Computed properties of Ta2Pd4Cu3 (C2/m)

This crystal was built from Ta2Pd4Au3 (C2/m) by replacing Au by Cu.

PBEsol: plane-wave DFT (VASP), gave the structure
PET-OMat-S: machine-learned potential, relaxed for itself

Computing times, on virtual CPUs of a shared Intel Xeon server
Method | k-points | One run
PBEsol (VASP) | 9×9×4 | 7 min on 1 CPU
PET-OMat-S | n/a | under 1 s on 1 CPU
One run is the wall time to compute the 9-atom cell from scratch, at fixed geometry with those k-points, plus any analysis of its bands, orbitals and charges, which differs between methods.

The density of states is a broadened average over interpolated bands, and can be 20% or more from the value at the Fermi level itself.

{"space_group": "C2/m (No. 12)", "abc_angstrom": [8.56, 3.775, 8.186], "angles": [90, 107.42, 90], "sites": [["Pd", "4i", 0.0074, 0, 0.3349], ["Pd", "4i", 0.3359, 0, 0.1099], ["Ta", "4i", 0.6712, 0, 0.2273], ["Cu", "2a", 0, 0, 0], ["Cu", "4i", 0.3329, 0, 0.4475]]}

Property | PBEsol | PET-OMat-S
Formation energy (eV/atom) | −0.300 | −0.276
Volume per atom (Å³) | 14.02 | 14.57
Bulk modulus (GPa) | n/a | 184
Density of states at E_F (states/eV per atom) | 0.28 | n/a

It has no band gap in PBEsol, and the states at the Fermi level are mainly Pd d and Ta d.

At 0 K, PET-OMat-S finds no imaginary vibration in a supercell of 72 atoms.